Relaxed structures: CaCu2Al2

One point defect at a time was put into CaCu2Al2: Al vacancy (5-fold site); N interstitial. The perfect cell has 30 atoms. Its lattice was held, and the atoms relaxed.

CaCu2Al2 (P4/nmm), relaxed in PBEsol (VASP):
{"group": "P4/nmm", "origin": 2, "cell": {"a": 4.143, "c": 10.221}, "sites": [["Al", "2b", 0.25, 0.75, 0.5], ["Al", "2c", 0.25, 0.25, 0.1249], ["Ca", "2c", 0.25, 0.25, 0.753], ["Cu", "2a", 0.25, 0.75, 0], ["Cu", "2c", 0.25, 0.25, 0.3645]]}

A neutral Al vacancy (5-fold site) in CaCu2Al2 (P4/nmm), 30-atom cell, relaxed in r2SCAN (VASP):
{"group": "Cmm2", "cell": {"a": 5.894, "b": 17.681, "c": 10.254}, "sites": [["Al", "2b", 0, 0.5, 0.1078], ["Al", "4c", 0.25, 0.25, 0.5041], ["Al", "4e", 0, 0.166, 0.1195], ["Al", "4e", 0, 0.3434, 0.8974], ["Al", "8f", 0.243, 0.4145, 0.5001], ["Ca", "2a", 0, 0, 0.252], ["Ca", "2b", 0, 0.5, 0.7522], ["Ca", "4e", 0, 0.1662, 0.7572], ["Ca", "4e", 0, 0.3333, 0.2456], ["Cu", "2a", 0, 0, 0.6193], ["Cu", "2b", 0, 0.5, 0.3576], ["Cu", "4c", 0.25, 0.25, 0.0004], ["Cu", "4e", 0, 0.1672, 0.3633], ["Cu", "4e", 0, 0.3335, 0.6478], ["Cu", "8f", 0.208, 0.0708, 0.9908]]}

A neutral Al vacancy (5-fold site) in CaCu2Al2 (P4/nmm), 30-atom cell, relaxed in PBEsol (VASP):
{"group": "Cmm2", "cell": {"a": 5.859, "b": 17.576, "c": 10.221}, "sites": [["Al", "2b", 0, 0.5, 0.1091], ["Al", "4c", 0.25, 0.25, 0.5037], ["Al", "4e", 0, 0.1654, 0.1207], ["Al", "4e", 0, 0.3429, 0.8948], ["Al", "8f", 0.2459, 0.4159, 0.5012], ["Ca", "2a", 0, 0, 0.2503], ["Ca", "2b", 0, 0.5, 0.7533], ["Ca", "4e", 0, 0.1669, 0.7571], ["Ca", "4e", 0, 0.3333, 0.2459], ["Cu", "2a", 0, 0, 0.6319], ["Cu", "2b", 0, 0.5, 0.3568], ["Cu", "4c", 0.25, 0.25, 0.0004], ["Cu", "4e", 0, 0.1667, 0.3633], ["Cu", "4e", 0, 0.3339, 0.647], ["Cu", "8f", 0.2079, 0.0706, 0.9877]]}

A neutral N interstitial in CaCu2Al2 (P4/nmm), 30-atom cell, relaxed in r2SCAN (VASP):
31
Lattice="4.1676 4.1676 0 -8.3351 4.1676 0 0 0 10.2545" pbc="T T T"
Cu 0.071 0.162 0.064
Cu 0.061 3.872 0.078
Cu -1.677 2.032 0.154
Al 0.128 6.162 0.999
Al -4.189 6.317 1.111
Al 0.278 2.034 1.649
Ca -2.146 4.169 2.46
Ca -6.168 4.057 2.562
Ca 2.099 4.237 2.6
N 1.405 2.048 3.14
Cu -4.093 6.242 3.648
Cu -0.084 6.22 3.613
Cu -0.308 2.133 4.102
Al 2.047 2.067 4.946
Al -4.202 4.158 5.121
Al -2.35 2.135 5.236
Al 4.027 4.044 5.217
Al -0.213 4.321 5.239
Al -2.138 6.22 5.161
Cu -6.332 4.188 6.359
Cu 1.923 4.134 6.51
Cu -2.229 4.217 6.719
Ca -0.108 2.143 7.622
Ca -4.27 6.206 7.733
Ca -0.047 6.25 7.849
Al -6.427 4.189 8.753
Al 2.113 4.192 9.057
Al -2.188 4.185 9.296
Cu 1.995 2.017 10.133
Cu -4.503 4.211 10.221
Cu -2.066 6.463 10.215

A neutral N interstitial in CaCu2Al2 (P4/nmm), 30-atom cell, relaxed in PBEsol (VASP):
31
Lattice="4.1426 4.1426 0 -8.2853 4.1426 0 0 0 10.2212" pbc="T T T"
Cu 0.076 0.144 0.064
Cu -1.676 2.014 0.142
Cu 0.062 3.853 0.064
Al 0.116 6.132 1.008
Al -4.188 6.274 1.153
Al 0.274 2.018 1.634
Ca -2.132 4.144 2.446
Ca -6.143 4.03 2.571
Ca 2.08 4.217 2.588
N 1.434 2.042 3.121
Cu -0.074 6.176 3.593
Cu -4.081 6.205 3.652
Cu -0.297 2.126 4.047
Al 2.029 2.069 4.955
Al -4.164 4.127 5.102
Al -2.118 6.175 5.145
Al -2.316 2.117 5.226
Al 4.005 4.046 5.197
Al -0.2 4.278 5.223
Cu -6.281 4.164 6.327
Cu 1.916 4.111 6.504
Cu -2.21 4.188 6.713
Ca -0.104 2.135 7.61
Ca -4.248 6.166 7.698
Ca -0.045 6.208 7.832
Al -6.395 4.158 8.697
Al 2.111 4.163 9.004
Al -2.189 4.166 9.263
Cu 1.981 2 10.091
Cu -4.496 4.194 10.192
Cu -2.083 6.437 10.193
